Relaxed structures: Pt9AuCu2

One point defect at a time was put into Pt9AuCu2: Pt vacancy (site 1 of 4); Pt vacancy (site 4 of 4). The perfect cell has 48 atoms. Its lattice was held, and the atoms relaxed.

A neutral Pt vacancy (site 1 of 4) in Pt9AuCu2 (P4/mmm), 48-atom cell, relaxed in r2SCAN:
{"group": "I4/mmm", "cell": {"a": 7.798, "c": 23.488}, "sites": [["Au", "8h", 0.2372, 0.2372, 0], ["Cu", "16m", 0.2488, 0.2488, 0.3322], ["Pt", "2b", 0, 0, 0.5], ["Pt", "4c", 0, 0.5, 0], ["Pt", "4e", 0, 0, 0.1687], ["Pt", "4e", 0, 0, 0.3316], ["Pt", "8g", 0, 0.5, 0.1691], ["Pt", "16n", 0, 0.2481, 0.0883], ["Pt", "16n", 0, 0.2498, 0.2498], ["Pt", "16n", 0, 0.2504, 0.4137]]}

A neutral Pt vacancy (site 1 of 4) in Pt9AuCu2 (P4/mmm), 48-atom cell, relaxed in PBEsol:
{"group": "I4/mmm", "cell": {"a": 7.755, "c": 23.333}, "sites": [["Au", "8h", 0.2381, 0.2381, 0], ["Cu", "16m", 0.2489, 0.2489, 0.3321], ["Pt", "2b", 0, 0, 0.5], ["Pt", "4c", 0, 0.5, 0], ["Pt", "4e", 0, 0, 0.1684], ["Pt", "4e", 0, 0, 0.3317], ["Pt", "8g", 0, 0.5, 0.1689], ["Pt", "16n", 0, 0.2481, 0.0879], ["Pt", "16n", 0, 0.2498, 0.2498], ["Pt", "16n", 0, 0.2503, 0.4139]]}

A neutral Pt vacancy (site 4 of 4) in Pt9AuCu2 (P4/mmm), 48-atom cell, relaxed in r2SCAN:
{"group": "Imm2", "cell": {"a": 7.798, "b": 7.798, "c": 23.488}, "sites": [["Au", "4d", 0, 0.2407, 0.2537], ["Au", "4d", 0, 0.2479, 0.7498], ["Cu", "4d", 0, 0.2452, 0.416], ["Cu", "4d", 0, 0.2491, 0.0817], ["Cu", "4d", 0, 0.2493, 0.5814], ["Cu", "4d", 0, 0.2505, 0.9184], ["Pt", "2a", 0, 0, 0.0003], ["Pt", "2a", 0, 0, 0.1636], ["Pt", "2a", 0, 0, 0.4984], ["Pt", "2a", 0, 0, 0.6611], ["Pt", "2a", 0, 0, 0.838], ["Pt", "2b", 0, 0.5, 0], ["Pt", "2b", 0, 0.5, 0.1626], ["Pt", "2b", 0, 0.5, 0.3377], ["Pt", "2b", 0, 0.5, 0.4999], ["Pt", "2b", 0, 0.5, 0.6614], ["Pt", "2b", 0, 0.5, 0.8384], ["Pt", "4c", 0.2455, 0.5, 0.2498], ["Pt", "4c", 0.2456, 0, 0.417], ["Pt", "4c", 0.248, 0.5, 0.7518], ["Pt", "4c", 0.2487, 0.5, 0.4188], ["Pt", "4c", 0.249, 0.5, 0.0807], ["Pt", "4c", 0.2499, 0, 0.0812], ["Pt", "8e", 0.2482, 0.2496, 0.1629], ["Pt", "8e", 0.2493, 0.2494, 0.4993], ["Pt", "8e", 0.25, 0.2526, 0.8379]]}

A neutral Pt vacancy (site 4 of 4) in Pt9AuCu2 (P4/mmm), 48-atom cell, relaxed in PBEsol:
{"group": "Imm2", "cell": {"a": 7.755, "b": 7.755, "c": 23.333}, "sites": [["Au", "4d", 0, 0.2415, 0.2534], ["Au", "4d", 0, 0.2484, 0.7498], ["Cu", "4d", 0, 0.2455, 0.4162], ["Cu", "4d", 0, 0.2493, 0.0817], ["Cu", "4d", 0, 0.2494, 0.5814], ["Cu", "4d", 0, 0.2505, 0.9184], ["Pt", "2a", 0, 0, 0.0002], ["Pt", "2a", 0, 0, 0.1638], ["Pt", "2a", 0, 0, 0.4987], ["Pt", "2a", 0, 0, 0.6614], ["Pt", "2a", 0, 0, 0.8377], ["Pt", "2b", 0, 0.5, 0.1628], ["Pt", "2b", 0, 0.5, 0.3375], ["Pt", "2b", 0, 0.5, 0.5], ["Pt", "2b", 0, 0.5, 0.6619], ["Pt", "2b", 0, 0.5, 0.8382], ["Pt", "2b", 0, 0.5, 0.9996], ["Pt", "4c", 0.2453, 0, 0.4168], ["Pt", "4c", 0.2461, 0.5, 0.2498], ["Pt", "4c", 0.2486, 0.5, 0.7517], ["Pt", "4c", 0.2488, 0.5, 0.4186], ["Pt", "4c", 0.2488, 0.5, 0.0809], ["Pt", "4c", 0.2499, 0, 0.0814], ["Pt", "8e", 0.2483, 0.2498, 0.1631], ["Pt", "8e", 0.2492, 0.2495, 0.4994], ["Pt", "8e", 0.2498, 0.2476, 0.3377]]}
